Crystal record: Y2Zr2Se3S3 (Pm)

This crystal was derived from ScZrSe3 (P-6c2) by replacing 50% of the Se by S in an ordered pattern, then replacing Sc by Y.

How was it computed?
The geometry is from r2SCAN (500 eV cutoff) under symmetry constraints. Values from PBEsol follow a separate relaxation.

Computing times, on virtual CPUs of a shared AMD EPYC server
Method | k-points | One run
r2SCAN | 6×6×5 | 2.2 min on 1 CPU
PBEsol | 6×6×5 | 68 s on 1 CPU
r2SCAN+SOC | 6×6×5 | 2.7 min on 4 CPUs
HSE06 | 6×6×5 | 74 s on 8 CPUs
One run is the wall time to compute the 10-atom cell from scratch, at fixed geometry with those k-points, plus any analysis of its bands, orbitals and charges, which differs between methods.

The formation energy's elemental references include the S8 molecule. The density of states is a broadened average over interpolated bands, and can be 20% or more from the value at the Fermi level itself.

What does the calculation predict?
Formation energy (eV/atom): r2SCAN gives −1.911, PBEsol gives −1.688
Volume per atom (Å³): r2SCAN gives 25.66, PBEsol gives 24.51
Bulk modulus (GPa): r2SCAN gives 39, PBEsol gives 37
Density of states at E_F (states/eV per atom): r2SCAN gives 0.27, PBEsol gives 0.27

It has no band gap in r2SCAN, and the states at the Fermi level are mainly Zr d and Y d. It has none in HSE06 either. With 8×8×7 k-points in place of 6×6×5, r2SCAN gives a density of states at E_F of 0.24 states/eV per atom.

What is known of its stability?
At 0 K, PBEsol finds no imaginary vibration at the zone centre.

Where are the atoms?
The crystal is monoclinic (Pm). Its primitive cell in JSON:
{"lattice_angstrom": [[6.6311, 0.0362, 0.0], [-3.2841, 5.8388, 0.0], [0.0, 0.0, 6.6063]], "species": ["Y", "Y", "S", "S", "S", "Se", "Se", "Se", "Zr", "Zr"], "fractional": [[0.9995, 0.9988, 0.9991], [0.9995, 0.9988, 0.5009], [0.3103, 0.9647, 0.25], [0.0387, 0.6949, 0.75], [0.6516, 0.9625, 0.75], [0.6534, 0.6622, 0.25], [0.0081, 0.3506, 0.25], [0.3376, 0.349, 0.75], [0.3339, 0.6758, 0.9977], [0.3339, 0.6758, 0.5023]]}